TiVC2 (P63/mmc)

The starting structure is a calculated one from the Alexandria database (agm002202026).

Our DFT code relaxed the cell in r2SCAN, with our DFT code's soft PAW datasets, plane waves to 500 eV, Gaussian smearing of 0.1 eV. That geometry also served for the hybrid HSE06 (our DFT code). A copy was also relaxed with PBEsol (our DFT code) and the machine-learned potential MACE-MPA-0.

Computing times, on virtual CPUs of a shared AMD EPYC server
Method | k-points | One run
r2SCAN (our DFT code) | 14×14×4 | 32 s on 1 CPU
r2SCAN (GPAW) | 14×14×4 | not given
PBEsol (our DFT code) | 14×14×4 | 19 s on 1 CPU
MGGAC (VASP) | 14×14×4 | not given
rSCAN (GPAW) | 14×14×4 | not given
HSE06 (our DFT code) | 11×11×3 | 46 s on 2 CPUs
MACE-MPA-0 | n/a | under 1 s on 1 CPU
One run is the wall time to compute the 8-atom cell from scratch, at fixed geometry with those k-points, plus any analysis of its bands, orbitals and charges, which differs between methods.

The formation energy's elemental references include diamond-cubic C. HSE06 tends to make a metal's bands too wide and its moments too large, so a GGA is often nearer to measurement. The density of states is a broadened average over interpolated bands, and can be 20% or more from the value at the Fermi level itself.

Hexagonal, P63/mmc (No. 194), with a = 2.994 Å, c = 9.764 Å
C 4f (2/3, 1/3, 0.129)
Ti 2a (0, 0, 0)
V 2c (1/3, 2/3, 1/4)

At 0 K, PBEsol finds an imaginary vibration in a supercell of 576 atoms, which may only come from too few k-points.

Property | r2SCAN | HSE06 | PBEsol | MACE-MPA-0
Formation energy (eV/atom) | −0.765 | n/a | −0.694 | −0.716
Volume per atom (Å³) | 9.48 | n/a | 9.27 | 9.47
Bulk modulus (GPa) | n/a | n/a | 295 | 327
Density of states at E_F (states/eV per atom) | 0.65 | 0.50 | 0.67 | n/a
Shear modulus (GPa) | n/a | n/a | 142 | 194
Debye temperature from elasticity (K) | n/a | n/a | 802 | 937
Highest phonon at Γ (cm⁻¹) | n/a | n/a | 677 | 617

It has no band gap in r2SCAN, and the states at the Fermi level are mainly V d. It has none in HSE06 either.